Relaxed structures: ZnO

In ZnO, one O atom in 18 was replaced by N, F or Cl. All runs used one cell of 36 atoms, in which the atoms and the lattice relaxed.

Cl substituting for O in ZnO (P63mc), 1 in 18, relaxed in PBEsol:
{"group": "R3m", "cell": {"a": 9.794, "c": 15.889}, "sites": [["Cl", "3a", 0, 0, 0.0681], ["O", "3a", 0, 0, 0.4047], ["O", "3a", 0, 0, 0.7387], ["O", "9b", 0.1064, 0.5532, 0.5671], ["O", "9b", 0.1097, 0.5548, 0.9078], ["O", "9b", 0.1108, 0.5554, 0.2384], ["O", "18c", 0.0008, 0.3366, 0.0704], ["Zn", "3a", 0, 0, 0.2793], ["Zn", "3a", 0, 0, 0.6121], ["Zn", "3a", 0, 0, 0.9161], ["Zn", "9b", 0.071, 0.5355, 0.788], ["Zn", "9b", 0.1081, 0.5541, 0.4412], ["Zn", "9b", 0.1104, 0.2209, 0.4461], ["Zn", "18c", 0.0024, 0.3352, 0.6123]]}
